Relaxed structures: PdGeSe3

In PdGeSe3, one Ge atom in 6 was replaced by Al, Si or Ga. All runs used one cell of 30 atoms, in which the atoms and the lattice relaxed.

PdGeSe3 (C2/m), relaxed in rVV10:
{"group": "C2/m", "cell": {"a": 14.942, "b": 3.721, "c": 9.433, "beta": 105.74}, "sites": [["Ge", "4i", 0.0877, 0.5, 0.8154], ["Pd", "4i", 0.1164, 0, 0.4694], ["Se", "4i", 0.0811, 0.5, 0.286], ["Se", "4i", 0.1321, 0, 0.9852], ["Se", "4i", 0.1846, 0.5, 0.6443]]}

Al substituting for Ge in PdGeSe3 (C2/m), 1 in 6, relaxed in r2SCAN+rVV10:
30
Lattice="7.3086 -5.4689 -0.0768 7.3086 5.4689 -0.0768 -2.3566 0 9.0582" pbc="T T T"
Se 5.338 -1.823 0.149
Se 12.63 0.013 0.054
Se 5.321 1.81 0.131
Ge 5.582 -3.668 1.616
Ge 5.582 0.022 1.616
Al 5.57 3.646 1.641
Se 7.781 -3.647 2.528
Se 7.781 0.001 2.528
Se 7.784 3.646 2.532
Se 11.082 -1.823 3.14
Se 11.106 1.821 3.116
Se 3.797 0.002 3.193
Pd 7.854 -1.823 4.163
Pd 0.57 0 4.243
Pd 7.878 1.823 4.167
Pd 4.416 -1.823 4.727
Pd 11.706 0.003 4.668
Pd 4.397 1.82 4.745
Se 8.476 -0.005 5.711
Se 1.164 -1.823 5.787
Se 1.168 1.828 5.788
Se 4.487 -3.635 6.373
Se 4.487 -0.011 6.373
Se 4.468 3.646 6.377
Ge 6.685 -3.643 7.269
Ge 6.685 -0.003 7.269
Ge 6.669 3.646 7.262
Se 6.945 -1.823 8.779
Se 6.905 1.826 8.775
Se -0.404 -0.003 8.851

Al substituting for Ge in PdGeSe3 (C2/m), 1 in 6, relaxed in rVV10:
30
Lattice="7.4126 -5.5956 -0.0763 7.4126 5.5956 -0.0763 -2.3895 0 9.0544" pbc="T T T"
Se 12.803 -0.004 -0.023
Se 5.416 -1.865 0.054
Se 5.39 1.869 0.054
Ge 5.651 -3.755 1.566
Ge 5.651 0.024 1.566
Al 5.656 3.73 1.595
Se 7.914 -3.729 2.488
Se 7.914 -0.001 2.488
Se 7.914 3.73 2.48
Se 11.243 -1.865 3.111
Se 11.23 1.864 3.105
Se 3.817 0.001 3.181
Pd 7.991 -1.865 4.146
Pd 8.024 1.865 4.145
Pd 0.612 0 4.221
Pd 4.44 -1.865 4.744
Pd 11.842 0.004 4.682
Pd 4.429 1.861 4.758
Se 8.625 -0.006 5.717
Se 1.213 -1.865 5.791
Se 1.213 1.871 5.794
Se 4.523 -3.72 6.412
Se 4.523 -0.01 6.412
Se 4.51 3.73 6.411
Ge 6.786 -3.728 7.318
Ge 6.786 -0.003 7.318
Ge 6.775 3.73 7.312
Se 7.046 -1.865 8.871
Se -0.406 -0.003 8.943
Se 7.006 1.868 8.867

Si substituting for Ge in PdGeSe3 (C2/m), 1 in 6, relaxed in r2SCAN+rVV10:
30
Lattice="7.3678 -5.4371 -0.1226 7.3678 5.4371 -0.1226 -2.4259 0 9.1692" pbc="T T T"
Se 12.752 -0.064 0.098
Se 5.38 -1.812 0.155
Se 5.384 1.876 0.22
Ge 5.633 -3.627 1.669
Ge 5.633 0.002 1.669
Si 5.638 3.625 1.68
Se 7.847 -3.621 2.522
Se 7.847 -0.004 2.522
Se 7.774 3.625 2.506
Se 11.255 -1.812 3.034
Se 11.18 1.816 3.074
Se 3.812 -0.004 3.197
Pd 7.915 -1.812 4.169
Pd 7.897 1.811 4.164
Pd 0.529 0.002 4.286
Pd 11.782 0.003 4.619
Pd 4.414 1.81 4.742
Pd 4.384 -1.812 4.758
Se 8.493 0.005 5.721
Se 1.116 -1.812 5.84
Se 1.125 1.807 5.843
Se 4.459 -3.632 6.399
Se 4.459 0.008 6.399
Se 4.476 3.625 6.388
Ge 6.675 -3.626 7.256
Ge 6.675 0.002 7.256
Ge 6.681 3.625 7.265
Se 6.928 -1.812 8.756
Se 6.936 1.808 8.765
Se -0.432 0.004 8.888

Si substituting for Ge in PdGeSe3 (C2/m), 1 in 6, relaxed in rVV10:
30
Lattice="7.4524 -5.5651 -0.1021 7.4524 5.5651 -0.1021 -2.4289 0 9.1288" pbc="T T T"
Se 12.898 -0.079 0.039
Se 5.442 -1.855 0.059
Se 5.446 1.934 0.141
Ge 5.696 -3.712 1.615
Ge 5.696 0.002 1.615
Si 5.707 3.71 1.627
Se 7.971 -3.705 2.488
Se 7.971 -0.005 2.488
Se 7.886 3.71 2.467
Se 11.377 -1.855 3.033
Se 11.28 1.86 3.085
Se 3.828 -0.005 3.187
Pd 8.026 1.853 4.149
Pd 8.043 -1.855 4.157
Pd 0.574 0.002 4.251
Pd 11.904 0.004 4.651
Pd 4.413 -1.855 4.775
Pd 4.451 1.851 4.753
Se 8.642 0.005 5.731
Se 1.18 -1.855 5.828
Se 1.189 1.85 5.833
Se 4.497 -3.72 6.437
Se 4.497 0.009 6.437
Se 4.519 3.71 6.42
Ge 6.777 -3.712 7.311
Ge 6.777 0.001 7.311
Ge 6.785 3.71 7.321
Se 7.033 -1.855 8.847
Se 7.042 1.85 8.857
Se -0.41 0.005 8.959

Ga substituting for Ge in PdGeSe3 (C2/m), 1 in 6, relaxed in r2SCAN+rVV10:
30
Lattice="7.3104 -5.4684 -0.0694 7.3104 5.4684 -0.0694 -2.3484 0 9.0512" pbc="T T T"
Se 12.633 0.025 0.05
Se 5.323 1.797 0.119
Se 5.34 -1.823 0.154
Ge 5.591 -3.666 1.619
Ge 5.591 0.02 1.619
Ga 5.579 3.646 1.629
Se 7.791 -3.65 2.531
Se 7.791 0.004 2.531
Se 7.795 3.646 2.545
Se 11.116 1.818 3.124
Se 11.092 -1.823 3.158
Se 3.806 0.005 3.194
Pd 7.866 -1.823 4.166
Pd 0.575 -0.002 4.243
Pd 7.885 1.825 4.174
Pd 4.422 -1.823 4.729
Pd 11.708 0.001 4.683
Pd 4.398 1.822 4.752
Se 8.48 -0.005 5.718
Se 1.167 -1.823 5.79
Se 1.17 1.828 5.788
Se 4.49 -3.632 6.379
Se 4.49 -0.013 6.379
Se 4.467 3.646 6.386
Ge 6.688 -3.642 7.275
Ge 6.688 -0.004 7.275
Ge 6.672 3.646 7.268
Se 6.962 -1.823 8.783
Se -0.4 -0.003 8.849
Se 6.91 1.825 8.779

Ga substituting for Ge in PdGeSe3 (C2/m), 1 in 6, relaxed in rVV10:
30
Lattice="7.4041 -5.6005 -0.0727 7.4041 5.6005 -0.0727 -2.3827 0 9.0466" pbc="T T T"
Se 12.796 0.019 -0.049
Se 5.392 1.848 0.024
Se 5.412 -1.867 0.054
Ge 5.652 -3.756 1.56
Ge 5.652 0.022 1.56
Ga 5.654 3.734 1.577
Se 7.912 -3.736 2.494
Se 7.912 0.002 2.494
Se 7.926 3.734 2.498
Se 11.215 -1.867 3.125
Se 11.223 1.862 3.102
Se 3.819 0.005 3.174
Pd 7.985 -1.867 4.151
Pd 0.613 -0.001 4.227
Pd 8.017 1.868 4.154
Pd 4.442 -1.867 4.735
Pd 11.825 0.002 4.684
Pd 4.421 1.865 4.757
Se 8.616 -0.006 5.725
Se 1.216 -1.867 5.797
Se 1.212 1.873 5.798
Se 4.518 -3.721 6.405
Se 4.518 -0.013 6.405
Se 4.5 3.734 6.411
Ge 6.776 -3.73 7.324
Ge 6.776 -0.004 7.324
Ge 6.765 3.734 7.317
Se 7.043 -1.867 8.874
Se -0.416 -0.003 8.945
Se 6.988 1.87 8.872
